Relaxed structures from a DFT study of Pd on Ti's site in TiO2 (P42/mnm)

They can include metastable forms and reference structures, such as a clean host or a free molecule. Learned potentials proposed many of the starting structures, and made any amorphous part.

A periodic cell (O128PdTi63, charge -4), relaxed in r2SCAN:
192
Lattice="-9.1927 -9.1927 0 9.1927 -9.1927 0 0 -9.1927 11.8124" pbc="T T T"
O -1.398 -15.177 -0.001
Ti -0.008 -13.795 0
O -3.195 -12.387 -0.001
O 1.401 -12.394 0
O -5.985 -10.591 0.002
O -1.398 -10.591 0
O 3.2 -10.594 0
Ti -4.604 -9.198 0.003
Ti 0 -9.193 0
O -3.201 -7.792 0
O 1.397 -7.795 0.001
O 5.984 -7.795 -0.001
O -7.749 -7.748 0
O -5.965 -5.965 -0.001
O -1.401 -5.993 0
O 3.194 -5.999 0.001
Ti -4.597 -4.597 0.001
Ti 0.007 -4.591 0.001
Ti 4.596 -4.597 0.001
O -3.228 -3.228 0.001
O 1.397 -3.209 0.002
O -1.444 -1.445 0.001
Pd 0 -0.001 0
Ti 2.285 -16.095 1.438
Ti 6.903 -11.481 1.44
Ti -2.287 -16.098 1.479
O -3.711 -14.674 1.487
O 0.887 -14.684 1.485
O -5.48 -12.905 1.488
O -0.899 -12.88 1.471
O 3.692 -12.886 1.483
Ti -6.903 -11.483 1.481
Ti -2.298 -11.49 1.486
Ti 2.299 -11.493 1.483
O -3.688 -10.092 1.473
O 0.901 -10.094 1.473
O 5.49 -10.08 1.485
O -5.492 -8.304 1.486
O -0.902 -8.292 1.473
O 3.686 -8.295 1.471
Ti -2.3 -6.894 1.478
Ti 2.297 -6.898 1.488
O -3.693 -5.5 1.483
O 0.899 -5.506 1.472
O -0.889 -3.701 1.486
O -1.003 -17.384 1.697
O -8.188 -10.201 1.705
Ti 0.003 -18.386 2.897
Ti -4.596 -13.79 2.941
O -3.266 -16.952 2.999
O 1.4 -16.986 2.972
O 3.21 -15.173 2.977
O -1.434 -15.118 2.998
Ti -0.021 -13.796 2.958
Ti 4.596 -13.79 2.96
O -7.758 -12.46 3
O -3.193 -12.387 2.959
O 1.395 -12.389 2.951
O 5.979 -12.404 2.975
O -5.925 -10.627 3
O -1.397 -10.59 2.951
O 3.196 -10.59 2.951
O 7.793 -10.593 2.973
Ti -4.604 -9.211 2.958
Ti -0.001 -9.194 2.968
Ti 4.603 -9.173 2.956
O -3.197 -7.797 2.951
O 1.395 -7.797 2.951
O -1.396 -5.997 2.951
O 3.195 -5.999 2.959
Ti 0.018 -4.59 2.957
O 3.696 -17.491 4.431
Ti -2.293 -16.092 4.433
Ti 2.302 -16.08 4.39
O -3.7 -14.684 4.447
O 0.893 -14.688 4.43
O 5.499 -14.693 4.432
O -5.491 -12.893 4.448
O -0.89 -12.871 4.443
O 3.692 -12.886 4.432
O 8.297 -12.89 4.431
Ti -6.897 -11.488 4.434
Ti 2.3 -11.492 4.426
Ti 6.887 -11.496 4.389
O -3.678 -10.083 4.443
O 0.902 -10.096 4.417
O 5.494 -10.088 4.431
O -0.903 -8.291 4.416
O 3.677 -8.304 4.443
Ti -2.299 -6.893 4.423
O 0.889 -5.516 4.443
O 0.911 -19.296 4.474
O -0.911 -17.474 4.474
Ti -2.294 -11.487 4.456
Ti 2.295 -6.899 4.457
O -1.4 -19.783 5.907
Ti 0.001 -18.385 5.876
O -3.208 -16.983 5.917
O 1.396 -16.987 5.907
O 5.984 -16.983 5.894
O -5.995 -15.188 5.903
O -1.403 -15.178 5.918
O 3.196 -15.189 5.909
O 7.789 -15.177 5.896
Ti -4.596 -13.789 5.894
Ti 0 -13.789 5.907
Ti 4.595 -13.789 5.919
O -7.789 -12.401 5.917
O -3.197 -12.39 5.904
O 1.402 -12.401 5.895
O 5.994 -12.391 5.91
O -5.985 -10.596 5.919
O -1.397 -10.592 5.906
O 3.207 -10.595 5.896
Ti -4.597 -9.193 5.907
Ti -0.002 -9.194 5.937
Ti 4.596 -9.193 5.907
O 1.399 -7.796 5.906
Ti -0.001 -4.597 5.907
O 0.91 -10.105 7.338
O -0.912 -8.283 7.339
O -0.89 -22.063 7.37
Ti -2.296 -20.679 7.356
Ti 2.298 -20.685 7.391
O -3.678 -19.275 7.371
O 0.903 -19.288 7.397
O -5.495 -17.491 7.383
O -0.903 -17.483 7.396
O 3.677 -17.495 7.37
Ti -6.888 -16.083 7.423
Ti -2.3 -16.087 7.388
Ti 2.293 -16.092 7.357
Ti 6.897 -16.091 7.381
O -8.298 -14.689 7.382
O -3.693 -14.692 7.381
O 0.889 -14.708 7.37
O 5.49 -14.686 7.365
O -5.499 -12.886 7.381
O -0.894 -12.891 7.383
O 3.699 -12.895 7.366
Ti -2.303 -11.499 7.423
Ti 2.293 -11.487 7.381
O -3.697 -10.088 7.382
Ti 0 -18.385 8.846
O -7.794 -16.986 8.84
O 5.924 -16.952 8.813
O -5.979 -15.175 8.838
O 7.757 -15.118 8.813
O 1.434 -12.461 8.815
O -3.21 -12.406 8.836
O -1.4 -10.592 8.841
O 3.265 -10.627 8.814
Ti -0.019 -22.989 8.856
O -3.196 -21.58 8.854
O 1.396 -21.582 8.862
O -1.396 -19.782 8.861
O 3.196 -19.782 8.862
Ti -4.604 -18.406 8.858
Ti 4.604 -18.368 8.855
O -3.197 -16.989 8.862
O 1.396 -16.989 8.862
O -1.396 -15.19 8.862
O 3.192 -15.192 8.854
Ti -4.597 -13.789 8.854
Ti 0.02 -13.783 8.855
Ti 4.595 -13.789 8.872
Ti -0.003 -9.193 8.917
O 8.187 -17.378 10.108
O 1.003 -10.195 10.116
O 0.888 -23.877 10.327
O -0.9 -22.073 10.341
O 3.693 -22.078 10.33
Ti -2.298 -20.681 10.325
Ti 2.299 -20.685 10.335
O -3.687 -19.284 10.342
O 0.901 -19.287 10.34
O 5.491 -19.275 10.327
O -5.491 -17.499 10.328
O -0.902 -17.485 10.34
O 3.686 -17.487 10.34
Ti -2.3 -16.086 10.331
Ti 2.297 -16.089 10.327
Ti 6.903 -16.096 10.333
O -3.693 -14.693 10.33
O 0.898 -14.699 10.342
O 5.479 -14.674 10.326
O -0.888 -12.895 10.328
O 3.71 -12.905 10.326
Ti 2.287 -11.481 10.336
Ti -6.904 -16.098 10.373
Ti -2.286 -11.484 10.375
Ti 4.603 -18.38 11.811

A periodic cell (O128PdTi63, charge -3, atomic moments summing to 1 μB), relaxed in r2SCAN:
192
Lattice="-9.1927 -9.1927 0 9.1927 -9.1927 0 0 -9.1927 11.8124" pbc="T T T"
Ti -0.003 -13.794 -0.001
O 3.199 -10.592 -0.001
Ti -4.603 -9.193 -0.001
O -7.719 -7.721 0
O -3.232 -3.234 0
O 1.393 -3.199 -0.001
Pd -0.001 -0.001 -0.001
Ti 2.295 -16.088 1.446
Ti 6.896 -11.488 1.445
Ti -2.289 -16.1 1.471
O -3.707 -14.68 1.48
O 0.892 -14.68 1.482
O -5.488 -12.898 1.479
O -0.902 -12.883 1.47
O 3.692 -12.885 1.484
Ti -6.905 -11.478 1.473
Ti -2.3 -11.492 1.48
Ti 2.3 -11.495 1.479
O -3.692 -10.095 1.472
O 0.899 -10.093 1.473
O 5.485 -10.087 1.482
O -5.486 -8.297 1.483
O -0.9 -8.293 1.474
O 3.69 -8.293 1.47
Ti -2.302 -6.891 1.475
Ti 2.298 -6.895 1.481
O -3.693 -5.502 1.484
O 0.901 -5.502 1.472
O -0.895 -3.707 1.483
O -8.22 -10.168 1.643
O -0.98 -17.407 1.65
Ti 0.001 -18.384 2.912
Ti -4.597 -13.79 2.941
O 1.395 -12.389 2.95
O -1.399 -10.591 2.95
O -3.196 -7.799 2.95
O 1.397 -7.796 2.95
O -1.396 -5.998 2.95
O -3.244 -16.961 2.979
O 1.402 -16.985 2.963
O 3.21 -15.172 2.976
O -1.425 -15.142 2.978
Ti -0.014 -13.795 2.954
Ti 4.596 -13.789 2.958
O -7.77 -12.433 2.978
O -3.195 -12.389 2.956
O 5.979 -12.405 2.973
O -5.953 -10.616 2.978
O 3.195 -10.589 2.95
O 7.791 -10.594 2.964
Ti -4.601 -9.203 2.954
Ti -0.001 -9.194 2.965
Ti 4.601 -9.181 2.952
O 3.195 -5.999 2.956
Ti 0.011 -4.591 2.953
O 3.697 -17.491 4.428
Ti -2.295 -16.09 4.426
Ti 2.3 -16.084 4.398
O -3.701 -14.686 4.437
O 0.893 -14.688 4.427
O 5.5 -14.694 4.433
O -5.495 -12.891 4.437
O -0.894 -12.877 4.436
O 3.693 -12.886 4.434
O 8.297 -12.891 4.427
Ti -6.898 -11.488 4.428
Ti -2.296 -11.489 4.449
Ti 2.298 -11.492 4.427
Ti 6.891 -11.491 4.396
O -3.686 -10.088 4.436
O 0.901 -10.095 4.422
O 5.493 -10.088 4.427
O -0.902 -8.291 4.421
O 3.683 -8.3 4.436
Ti -2.299 -6.894 4.425
O 0.893 -5.509 4.436
O 0.907 -19.294 4.458
O -0.909 -17.476 4.46
Ti 2.295 -6.899 4.451
O -1.4 -19.783 5.903
Ti 0 -18.384 5.878
O -3.207 -16.984 5.91
O 1.397 -16.987 5.904
O 5.986 -16.984 5.897
O -5.996 -15.187 5.903
O -1.403 -15.179 5.911
O 3.197 -15.188 5.906
O 7.79 -15.181 5.898
Ti -4.597 -13.789 5.896
Ti -0.001 -13.79 5.905
Ti 4.596 -13.79 5.913
O -7.791 -12.399 5.911
O -3.199 -12.391 5.903
O 1.402 -12.4 5.897
O 5.994 -12.393 5.906
O -5.988 -10.595 5.912
O -1.399 -10.593 5.906
O 3.205 -10.595 5.899
Ti -4.597 -9.194 5.905
Ti -0.002 -9.195 5.931
Ti 4.596 -9.193 5.905
O 1.398 -7.797 5.906
Ti -0.001 -4.597 5.905
O -0.894 -22.071 7.374
Ti -2.297 -20.681 7.358
Ti 2.298 -20.685 7.383
O -3.685 -19.28 7.373
O 0.901 -19.288 7.388
O -5.494 -17.492 7.382
O -0.902 -17.484 7.388
O 3.684 -17.492 7.374
Ti -6.892 -16.088 7.412
Ti -2.3 -16.088 7.38
Ti 2.294 -16.091 7.36
Ti 6.896 -16.092 7.379
O -8.298 -14.689 7.382
O -3.694 -14.693 7.375
O 0.893 -14.703 7.373
O 5.493 -14.688 7.372
O -5.501 -12.886 7.376
O -0.894 -12.892 7.382
O 3.699 -12.894 7.372
Ti -2.301 -11.495 7.412
Ti 2.295 -11.489 7.381
O -3.698 -10.088 7.381
O 0.907 -10.104 7.35
O -0.909 -8.286 7.352
Ti -0.001 -18.386 8.844
O -7.793 -16.986 8.846
O 5.952 -16.964 8.831
O -5.98 -15.175 8.836
O 7.768 -15.147 8.832
O -3.212 -12.408 8.834
O 1.424 -12.438 8.831
O -1.404 -10.595 8.846
O 3.242 -10.618 8.83
Ti -0.011 -22.987 8.855
O -3.196 -21.581 8.853
O 1.395 -21.582 8.859
O -1.399 -19.784 8.86
O 3.195 -19.781 8.859
Ti -4.603 -18.399 8.857
Ti 4.6 -18.377 8.855
O -3.196 -16.991 8.858
O 1.397 -16.989 8.86
O -1.396 -15.19 8.859
O 3.193 -15.191 8.853
Ti -4.597 -13.79 8.852
Ti 0.012 -13.786 8.855
Ti 4.596 -13.79 8.868
Ti -0.001 -9.195 8.897
O 8.218 -17.412 10.167
O 0.977 -10.172 10.16
O 0.894 -23.873 10.327
O -0.902 -22.077 10.338
O 3.692 -22.077 10.326
Ti -2.3 -20.684 10.328
Ti 2.301 -20.688 10.334
O -3.691 -19.287 10.339
O 0.899 -19.286 10.335
O 5.485 -19.282 10.326
O -5.487 -17.493 10.327
O -0.9 -17.486 10.336
O 3.691 -17.485 10.338
Ti -2.302 -16.085 10.33
Ti 2.298 -16.088 10.329
Ti 6.906 -16.1 10.334
O -3.693 -14.694 10.325
O 0.9 -14.696 10.339
O 5.486 -14.682 10.33
O -0.894 -12.9 10.327
O 3.706 -12.899 10.329
Ti 2.285 -11.482 10.336
Ti -6.898 -16.091 10.364
Ti -2.295 -11.492 10.363
O -1.394 -24.381 11.81
O -3.196 -21.582 11.811
O 1.398 -21.586 11.811
O -5.995 -19.779 11.811
O -1.398 -19.783 11.811
Ti -0.001 -18.386 11.811
Ti 4.601 -18.386 11.81
O -3.2 -16.988 11.81
O 1.397 -16.989 11.811
O 5.994 -16.993 11.811
O -5.962 -15.153 11.81
O -1.4 -15.186 11.811
O 3.195 -15.19 11.811
Ti -4.596 -13.789 11.811
Ti 0.001 -13.785 11.811
Ti 4.596 -13.79 11.811
O -1.475 -10.666 11.809

A periodic cell (O128PdTi63, charge -1, atomic moments summing to 1 μB), relaxed in r2SCAN:
192
Lattice="-9.1927 -9.1927 0 9.1927 -9.1927 0 0 -9.1927 11.8124" pbc="T T T"
O -1.393 -15.196 -0.001
O 6.001 -7.801 -0.001
O -7.721 -7.722 -0.001
O -5.973 -5.973 -0.001
O -0.924 -17.462 1.538
Ti -2.303 -16.088 1.468
Ti 2.3 -16.087 1.467
O -3.698 -14.688 1.473
O 0.903 -14.68 1.479
O -5.495 -12.891 1.473
O -0.903 -12.89 1.473
O 3.693 -12.887 1.48
Ti -6.889 -11.49 1.472
Ti -2.299 -11.491 1.476
Ti 2.3 -11.494 1.479
Ti 6.889 -11.495 1.462
O -8.27 -10.116 1.538
O -3.697 -10.095 1.473
O 0.9 -10.094 1.473
O 5.485 -10.097 1.479
O -5.486 -8.289 1.479
O -0.901 -8.293 1.474
O 3.696 -8.291 1.472
Ti -2.3 -6.892 1.477
Ti 2.298 -6.895 1.476
O -3.694 -5.5 1.48
O 0.902 -5.496 1.472
O -0.904 -3.706 1.479
Ti 0 -18.386 2.929
O -1.398 -10.592 2.95
O 1.397 -7.795 2.95
O -3.206 -16.985 2.954
O 1.405 -16.981 2.954
O -1.402 -15.181 2.953
O 3.207 -15.179 2.968
Ti -4.596 -13.79 2.953
Ti -0.003 -13.792 2.951
Ti 4.596 -13.79 2.953
O -7.792 -12.397 2.954
O -3.199 -12.392 2.95
O 1.395 -12.389 2.953
O 5.984 -12.4 2.967
O -5.987 -10.594 2.954
O 3.195 -10.589 2.953
O 7.789 -10.596 2.953
Ti -4.596 -9.193 2.951
Ti 0 -9.194 2.954
Ti 4.597 -9.192 2.951
O -3.196 -7.797 2.952
O -1.396 -5.998 2.953
O 3.198 -5.996 2.951
Ti 0.001 -4.594 2.95
O 0.902 -19.288 4.435
O -0.903 -17.483 4.435
O 3.697 -17.488 4.428
Ti -2.293 -16.092 4.422
Ti 2.3 -16.085 4.416
O -3.697 -14.689 4.426
O 0.897 -14.688 4.428
O 5.498 -14.691 4.434
O -5.497 -12.889 4.426
O -0.899 -12.887 4.429
O 3.694 -12.887 4.434
O 8.294 -12.891 4.428
Ti -6.9 -11.487 4.425
Ti -2.298 -11.492 4.432
Ti 2.297 -11.491 4.428
Ti 6.893 -11.492 4.411
O -3.694 -10.092 4.429
O 0.898 -10.092 4.428
O 5.495 -10.091 4.428
O -0.899 -8.295 4.428
O 3.693 -8.295 4.429
Ti -2.297 -6.895 4.428
Ti 2.297 -6.896 4.433
O 0.898 -5.499 4.429
O -1.401 -19.786 5.904
Ti -0.001 -18.385 5.889
O -3.199 -16.986 5.903
O 1.399 -16.986 5.905
O -5.995 -15.188 5.901
O -1.4 -15.187 5.903
O 3.198 -15.188 5.908
Ti -4.597 -13.789 5.902
Ti 0 -13.789 5.904
Ti 4.597 -13.789 5.905
O -7.794 -12.392 5.903
O -3.199 -12.391 5.901
O 1.398 -12.392 5.905
O 5.995 -12.39 5.907
O -5.994 -10.592 5.904
O -1.4 -10.593 5.903
O 3.199 -10.592 5.905
Ti -4.597 -9.194 5.904
Ti 0 -9.194 5.921
Ti 4.597 -9.192 5.904
O -3.2 -7.794 5.904
O 1.4 -7.793 5.904
O -1.398 -5.994 5.905
Ti 0 -4.597 5.904
O -0.899 -22.08 7.379
Ti -2.298 -20.682 7.375
Ti 2.297 -20.683 7.38
O -3.694 -19.284 7.379
O 0.898 -19.284 7.381
O -5.495 -17.488 7.381
O -0.899 -17.487 7.381
O 3.694 -17.487 7.379
Ti -6.893 -16.087 7.393
Ti -2.299 -16.088 7.379
Ti 2.297 -16.088 7.376
Ti 6.899 -16.094 7.38
O -8.295 -14.688 7.38
O -3.695 -14.691 7.374
O 0.898 -14.692 7.379
O 5.496 -14.689 7.382
O -5.499 -12.887 7.374
O -0.898 -12.891 7.381
O 3.696 -12.89 7.382
Ti -2.299 -11.492 7.392
Ti 2.293 -11.485 7.383
O -3.698 -10.091 7.38
O 0.902 -10.096 7.374
O -0.903 -8.292 7.374
O -5.986 -15.179 8.841
O -3.207 -12.4 8.84
Ti 0 -22.982 8.857
O -3.199 -21.583 8.858
O 1.395 -21.581 8.856
O -1.398 -19.784 8.859
O 3.196 -19.782 8.856
Ti -4.599 -18.388 8.858
Ti -0.001 -18.386 8.854
Ti 4.597 -18.385 8.858
O -7.789 -16.982 8.855
O -3.196 -16.99 8.856
O 1.397 -16.987 8.859
O 5.987 -16.984 8.854
O -1.396 -15.19 8.856
O 3.198 -15.187 8.858
O 7.791 -15.181 8.854
Ti -4.596 -13.789 8.855
Ti 0 -13.789 8.857
Ti 4.596 -13.789 8.854
O 1.401 -12.399 8.854
O -1.405 -10.598 8.855
O 3.205 -10.595 8.854
Ti 0.004 -9.19 8.882
O 0.903 -23.871 10.33
O -0.902 -22.083 10.336
O 3.694 -22.079 10.328
Ti -2.299 -20.684 10.331
Ti 2.3 -20.686 10.332
O -3.697 -19.287 10.336
O 0.9 -19.286 10.334
O 5.485 -19.289 10.33
O -5.486 -17.482 10.33
O -0.901 -17.485 10.335
O 3.696 -17.484 10.336
O 8.269 -17.464 10.273
Ti -6.889 -16.08 10.347
Ti -2.301 -16.085 10.33
Ti 2.298 -16.087 10.332
Ti 6.891 -16.083 10.332
O -3.694 -14.692 10.328
O 0.901 -14.689 10.336
O 5.494 -14.687 10.335
O -0.904 -12.899 10.329
O 3.698 -12.891 10.335
Ti -2.3 -11.493 10.338
Ti 2.299 -11.497 10.337
O 0.923 -10.117 10.271
Ti 0.004 -22.983 11.811
O -3.199 -21.584 11.81
O 1.397 -21.584 11.81
O -6.001 -19.778 11.811
O -1.398 -19.784 11.81
O 3.198 -19.784 11.811
Ti -4.596 -18.38 11.81
Ti 0 -18.386 11.81
Ti 4.595 -18.391 11.81
O -3.198 -16.988 11.81
O 1.398 -16.987 11.81
O -1.398 -15.187 11.81
O 3.198 -15.187 11.811
Ti -4.596 -13.788 11.811
Ti -0.005 -13.789 11.811
Ti 4.596 -13.79 11.811
O -3.22 -12.412 11.81
O 1.392 -12.384 11.811
O -1.473 -10.664 11.81
Pd 0 -9.194 11.811

A periodic cell (O52PdTi25), relaxed in HSE06:
78
Lattice="9.1927 0 -2.9531 0 4.5963 -8.8593 4.5963 9.1927 0" pbc="T T T"
O 8.298 5.5 -10.296
Ti 6.903 6.901 -10.347
O 10.101 8.302 -10.333
O 8.314 10.087 -10.337
Ti 11.5 11.499 -10.32
O 10.092 12.894 -10.331
Pd 0.012 4.595 -8.86
Ti 4.62 4.61 -8.86
Ti 9.194 4.589 -8.857
O 1.408 5.99 -8.859
O 6.009 6 -8.857
O 10.607 6.001 -8.855
O 3.19 7.772 -8.861
O 7.801 7.788 -8.859
Ti 4.59 9.184 -8.863
Ti 9.2 9.176 -8.858
O 6.008 10.595 -8.861
O 10.61 10.6 -8.859
O 7.793 12.383 -8.86
O 12.39 12.379 -8.853
O 5.497 3.7 -7.382
O 3.716 5.487 -7.378
O 8.311 5.489 -7.378
Ti 2.304 6.881 -7.369
Ti 6.906 6.896 -7.381
O 5.496 8.297 -7.388
O 10.098 8.3 -7.385
O 3.712 10.077 -7.384
O 8.31 10.084 -7.384
O 12.906 10.08 -7.387
Ti 6.907 11.482 -7.4
Ti 11.497 11.482 -7.371
O 0.912 3.687 -7.343
O 3.205 3.188 -5.908
O 7.8 3.192 -5.908
Ti 4.602 4.588 -5.907
Ti 9.193 4.591 -5.898
O 6.015 6 -5.905
O 10.61 6.005 -5.904
O 3.202 7.784 -5.91
O 7.795 7.785 -5.907
Ti 4.605 9.195 -5.912
Ti 9.203 9.197 -5.905
O 6.012 10.595 -5.905
O 10.604 10.597 -5.905
O 12.898 10.098 -4.469
Ti 2.303 2.306 -4.442
Ti 6.906 2.301 -4.411
O 0.905 3.705 -4.425
O 5.5 3.701 -4.428
O 10.099 3.709 -4.428
O 3.711 5.486 -4.43
O 8.314 5.489 -4.424
Ti 2.307 6.889 -4.429
Ti 6.896 6.893 -4.431
Ti 11.51 6.908 -4.444
O 5.499 8.296 -4.433
O 10.094 8.299 -4.434
O 8.314 10.084 -4.429
O 1.42 1.407 -2.959
O 6.018 1.404 -2.952
O 3.2 3.186 -2.953
O 7.801 3.189 -2.951
Ti 4.611 4.601 -2.955
O 6.01 5.998 -2.954
O 10.619 6.013 -2.95
O 3.2 7.783 -2.957
O 7.8 7.786 -2.954
O 12.404 7.797 -2.952
Ti 4.618 9.197 -2.956
Ti 9.189 9.178 -2.956
Ti 9.225 4.612 -2.948
O 3.719 0.892 -1.48
Ti 2.307 2.294 -1.489
O 5.495 3.7 -1.477
O 3.709 5.483 -1.479
Ti 6.911 6.886 -1.466
O 5.512 8.286 -1.516

A periodic cell (O52PdTi25, charge -1, net moment 1 μB), relaxed in HSE06:
78
Lattice="9.1927 0 -2.9531 0 4.5963 -8.8593 4.5963 9.1927 0" pbc="T T T"
Ti 6.882 6.886 -10.357
Ti 11.476 11.471 -10.357
O 8.273 5.509 -10.268
O 10.084 8.294 -10.327
O 8.291 10.069 -10.334
O 10.074 12.883 -10.328
Ti 4.619 4.607 -8.859
Ti 9.193 4.591 -8.895
O 5.99 6.003 -8.854
O 10.609 6.004 -8.863
O 1.507 6.091 -8.859
O 3.232 7.826 -8.861
O 7.783 7.783 -8.852
Ti 9.204 9.181 -8.863
O 6.003 10.612 -8.858
O 7.785 12.389 -8.857
O 12.369 12.37 -8.864
Ti 4.606 9.185 -8.843
O 10.577 10.575 -8.838
O 5.489 3.702 -7.386
O 3.714 5.493 -7.376
O 8.291 5.486 -7.378
Ti 2.306 6.893 -7.387
Ti 6.924 6.898 -7.386
O 5.501 8.307 -7.382
O 10.081 8.29 -7.379
O 3.708 10.082 -7.374
O 8.294 10.075 -7.378
O 12.9 10.091 -7.39
Ti 6.915 11.489 -7.385
Ti 11.508 11.476 -7.402
O 0.917 3.672 -7.315
O 3.205 3.188 -5.901
O 7.778 3.187 -5.916
Ti 4.602 4.588 -5.909
Ti 9.191 4.599 -5.92
O 6 5.998 -5.904
O 10.583 5.981 -5.926
O 3.208 7.8 -5.883
O 7.789 7.782 -5.907
Ti 4.596 9.19 -5.891
Ti 9.201 9.201 -5.902
O 6.014 10.595 -5.894
O 10.584 10.592 -5.911
O 12.875 10.108 -4.499
Ti 2.282 2.303 -4.426
Ti 6.885 2.301 -4.439
O 0.89 3.692 -4.424
O 5.497 3.706 -4.433
O 10.085 3.698 -4.438
O 3.71 5.492 -4.433
O 8.289 5.474 -4.43
Ti 2.307 6.894 -4.431
Ti 6.87 6.892 -4.44
Ti 11.481 6.882 -4.435
O 5.501 8.295 -4.434
O 10.075 8.288 -4.436
O 8.301 10.08 -4.424
O 6.006 1.393 -2.954
O 3.214 3.206 -2.971
O 7.788 3.168 -2.956
Ti 9.186 4.594 -2.967
O 6.009 5.997 -2.957
O 10.558 5.954 -2.953
O 12.284 7.69 -2.953
O 3.182 7.776 -2.95
O 7.8 7.778 -2.958
Ti 9.166 9.173 -2.955
O 1.421 1.41 -2.948
Ti 4.586 4.596 -2.946
Ti 4.61 9.197 -2.913
O 3.717 0.897 -1.484
Ti 2.315 2.32 -1.465
O 5.5 3.712 -1.478
O 3.707 5.488 -1.486
Ti 6.902 6.878 -1.468
O 5.518 8.271 -1.544
Pd 4.596 9.189 0

A periodic cell (O52PdTi25, charge -2, net moment 2 μB), relaxed in HSE06:
78
Lattice="9.1927 0 -2.9531 0 4.5963 -8.8593 4.5963 9.1927 0" pbc="T T T"
Ti 11.488 11.472 -10.352
Ti 6.909 6.868 -10.338
O 10.081 8.288 -10.325
O 8.303 10.064 -10.34
O 10.082 12.895 -10.322
O 8.22 5.566 -10.141
Pd 0.002 4.596 -8.859
Ti 4.608 4.615 -8.855
Ti 9.197 4.594 -8.889
O 10.609 6.01 -8.858
O 1.503 6.087 -8.858
O 3.229 7.83 -8.856
Ti 4.617 9.187 -8.851
Ti 9.185 9.194 -8.859
O 6.004 10.622 -8.856
O 7.778 12.395 -8.858
O 12.367 12.378 -8.866
O 5.955 6.027 -8.832
O 7.765 7.82 -8.834
O 10.572 10.585 -8.848
O 5.482 3.712 -7.397
O 3.698 5.488 -7.369
O 8.292 5.503 -7.357
Ti 2.303 6.905 -7.386
Ti 6.917 6.896 -7.38
O 5.496 8.316 -7.383
O 10.087 8.292 -7.378
O 3.71 10.097 -7.377
O 8.302 10.073 -7.377
O 12.895 10.1 -7.413
Ti 6.889 11.509 -7.366
Ti 11.501 11.484 -7.4
O 0.972 3.625 -7.185
O 3.239 3.173 -5.878
O 7.757 3.221 -5.939
Ti 4.599 4.581 -5.899
Ti 9.189 4.596 -5.925
O 6.002 6.001 -5.906
O 10.586 5.986 -5.924
O 3.207 7.802 -5.888
O 7.79 7.788 -5.905
Ti 4.603 9.194 -5.887
Ti 9.199 9.209 -5.911
O 6.036 10.567 -5.873
O 10.555 10.615 -5.933
O 12.822 10.164 -4.626
O 5.501 8.286 -4.455
Ti 2.295 2.304 -4.414
Ti 6.906 2.279 -4.445
O 0.898 3.689 -4.399
O 5.491 3.715 -4.435
O 10.083 3.691 -4.434
O 3.706 5.497 -4.433
O 8.297 5.473 -4.429
Ti 2.302 6.894 -4.428
Ti 6.878 6.894 -4.432
Ti 11.491 6.882 -4.426
O 10.095 8.3 -4.443
O 8.311 10.077 -4.414
O 6.016 1.393 -2.953
O 3.221 3.204 -2.963
O 7.79 3.166 -2.956
Ti 4.609 4.593 -2.952
Ti 9.177 4.599 -2.96
O 6.028 5.968 -2.977
O 10.564 5.959 -2.955
O 12.29 7.701 -2.954
O 3.185 7.779 -2.954
O 7.839 7.761 -2.98
Ti 9.184 9.172 -2.956
O 1.427 1.411 -2.946
Ti 4.601 9.193 -2.921
O 5.574 8.222 -1.671
O 3.711 0.893 -1.49
Ti 2.304 2.317 -1.459
O 5.49 3.725 -1.472
O 3.712 5.5 -1.487
Ti 6.884 6.915 -1.474

A periodic cell (O52PdTi25, charge -3, net moment 1 μB), relaxed in HSE06:
78
Lattice="9.1927 0 -2.9531 0 4.5963 -8.8593 4.5963 9.1927 0" pbc="T T T"
Ti 6.902 6.856 -10.35
Ti 11.482 11.461 -10.378
O 10.079 8.277 -10.32
O 8.298 10.049 -10.341
O 10.079 12.89 -10.319
O 8.203 5.576 -10.119
Ti 4.612 4.619 -8.855
Ti 9.206 4.599 -8.915
O 10.612 6.005 -8.855
O 1.543 6.115 -8.859
O 3.25 7.862 -8.855
Ti 9.197 9.187 -8.867
O 6.008 10.624 -8.856
O 7.785 12.392 -8.858
O 12.364 12.376 -8.862
Pd 4.597 13.784 -8.858
O 5.941 6.03 -8.827
O 7.755 7.822 -8.827
Ti 4.633 9.187 -8.845
O 10.563 10.574 -8.833
O 5.481 3.712 -7.398
O 3.7 5.488 -7.367
O 8.289 5.496 -7.359
Ti 2.309 6.905 -7.41
Ti 6.936 6.896 -7.382
O 5.499 8.318 -7.378
O 10.084 8.283 -7.376
O 3.712 10.1 -7.369
O 8.302 10.062 -7.374
O 12.897 10.102 -7.411
Ti 6.895 11.509 -7.369
Ti 11.514 11.489 -7.418
O 0.981 3.614 -7.179
O 3.245 3.166 -5.877
O 7.747 3.221 -5.942
Ti 4.595 4.568 -5.899
Ti 9.198 4.598 -5.93
O 6 6 -5.906
O 10.578 5.975 -5.937
O 3.213 7.806 -5.875
O 7.79 7.78 -5.906
Ti 4.594 9.191 -5.883
Ti 9.205 9.217 -5.914
O 6.044 10.56 -5.87
O 10.546 10.614 -5.934
O 12.811 10.166 -4.632
Ti 6.905 2.276 -4.451
O 5.502 8.285 -4.453
Ti 2.278 2.294 -4.403
O 0.895 3.679 -4.402
O 5.489 3.719 -4.438
O 10.08 3.681 -4.443
O 3.707 5.497 -4.435
O 8.292 5.463 -4.434
Ti 2.305 6.893 -4.432
Ti 6.857 6.89 -4.44
Ti 11.483 6.875 -4.406
O 10.09 8.292 -4.445
O 8.309 10.07 -4.414
O 1.427 1.406 -2.95
O 6.006 1.388 -2.955
O 3.228 3.207 -2.978
O 7.783 3.157 -2.957
Ti 9.158 4.594 -2.967
O 10.54 5.92 -2.958
O 6.036 5.959 -2.984
O 12.247 7.665 -2.954
O 3.178 7.776 -2.959
O 7.849 7.751 -2.985
Ti 9.173 9.161 -2.959
Ti 4.593 4.59 -2.945
Ti 4.593 9.187 -2.898
O 5.587 8.205 -1.692
O 3.711 0.891 -1.494
O 5.493 3.731 -1.471
O 3.712 5.504 -1.492
Ti 6.882 6.916 -1.472
Ti 2.306 2.324 -1.437
